Relaxed structures: CoAg2Al3

A uniaxial stress strained CoAg2Al3 along [1-100]. Positive strain is tensile. The atoms and the rest of the lattice relaxed, so that the only stress is the imposed one.

CoAg2Al3 (P3m1), -1% uniaxial strain along [1-100], spin-polarized, relaxed in PBE (VASP):
{"group": "Cm", "cell": {"a": 4.949, "b": 2.904, "c": 12.853, "beta": 90.18}, "sites": [["Ag", "2a", 0.0035, 0, 0.2299], ["Ag", "2a", 0.1646, 0.5, 0.4224], ["Al", "2a", 0.1647, 0.5, 0.7781], ["Al", "2a", 0.1663, 0.5, 0.0555], ["Al", "2a", 0.4996, 0.5, 0.5982], ["Co", "2a", 0.0012, 0, 0.9159]]}

CoAg2Al3 (P3m1), -2% uniaxial strain along [1-100], spin-polarized, relaxed in PBE (VASP):
{"group": "Cm", "cell": {"a": 4.899, "b": 2.924, "c": 12.864, "beta": 90.46}, "sites": [["Ag", "2a", 0.0085, 0, 0.2299], ["Ag", "2a", 0.1621, 0.5, 0.4224], ["Al", "2a", 0.1618, 0.5, 0.778], ["Al", "2a", 0.1662, 0.5, 0.0554], ["Al", "2a", 0.4989, 0.5, 0.5983], ["Co", "2a", 0.0025, 0, 0.9159]]}

CoAg2Al3 (P3m1), -3% uniaxial strain along [1-100], spin-polarized, relaxed in PBE (VASP):
{"group": "Cm", "cell": {"a": 4.849, "b": 2.942, "c": 12.878, "beta": 90.64}, "sites": [["Ag", "2a", 0.0128, 0, 0.23], ["Ag", "2a", 0.1592, 0.5, 0.4225], ["Al", "2a", 0.1596, 0.5, 0.7779], ["Al", "2a", 0.166, 0.5, 0.0554], ["Al", "2a", 0.4983, 0.5, 0.5984], ["Co", "2a", 0.0042, 0, 0.9158]]}

CoAg2Al3 (P3m1), -3% uniaxial strain along [1-100], other dimensions held, spin-polarized, relaxed in PBE (VASP):
{"group": "Cm", "cell": {"a": 4.849, "b": 2.886, "c": 12.833, "beta": 90.0}, "sites": [["Ag", "2a", 0.006, 0, 0.7696], ["Ag", "2a", 0.1613, 0.5, 0.5775], ["Al", "2a", 0.1648, 0.5, 0.2227], ["Al", "2a", 0.1649, 0.5, 0.9441], ["Al", "2a", 0.4997, 0.5, 0.4019], ["Co", "2a", 0.0033, 0, 0.0842]]}
